Relaxed structures: La

Biaxial strain was applied to pure La in the (10-10) plane. Positive strain is tensile. The atoms and the rest of the lattice relaxed, so that the only stress is the imposed one.

La (P63/mmc), -0.75% biaxial strain in the (10-10) plane, relaxed in r2SCAN:
{"group": "Cmcm", "cell": {"a": 3.789, "b": 6.649, "c": 5.963}, "sites": [["La", "4c", 0, 0.3343, 0.75]]}

La (P63/mmc), -0.75% biaxial strain in the (10-10) plane, relaxed in PBEsol:
{"group": "Cmcm", "cell": {"a": 3.625, "b": 6.35, "c": 5.933}, "sites": [["La", "4c", 0, 0.3339, 0.75]]}

La (P63/mmc), -1.5% biaxial strain in the (10-10) plane, relaxed in r2SCAN:
{"group": "Cmcm", "cell": {"a": 3.76, "b": 6.684, "c": 5.918}, "sites": [["La", "4c", 0, 0.3349, 0.75]]}

La (P63/mmc), -1.5% biaxial strain in the (10-10) plane, relaxed in PBEsol:
{"group": "Cmcm", "cell": {"a": 3.598, "b": 6.376, "c": 5.889}, "sites": [["La", "4c", 0, 0.3346, 0.75]]}

La (P63/mmc), -2.25% biaxial strain in the (10-10) plane, relaxed in r2SCAN:
{"group": "Cmcm", "cell": {"a": 3.732, "b": 6.718, "c": 5.873}, "sites": [["La", "4c", 0, 0.3355, 0.75]]}

La (P63/mmc), -2.25% biaxial strain in the (10-10) plane, relaxed in PBEsol:
{"group": "Cmcm", "cell": {"a": 3.57, "b": 6.403, "c": 5.844}, "sites": [["La", "4c", 0, 0.3352, 0.75]]}

La (P63/mmc), -2.25% biaxial strain in the (10-10) plane, other dimensions held, relaxed in r2SCAN:
{"group": "Cmcm", "cell": {"a": 3.732, "b": 6.612, "c": 5.873}, "sites": [["La", "4c", 0, 0.3344, 0.75]]}

La (P63/mmc), -2.25% biaxial strain in the (10-10) plane, other dimensions held, relaxed in PBEsol:
{"group": "Cmcm", "cell": {"a": 3.57, "b": 6.326, "c": 5.844}, "sites": [["La", "4c", 0, 0.336, 0.75]]}
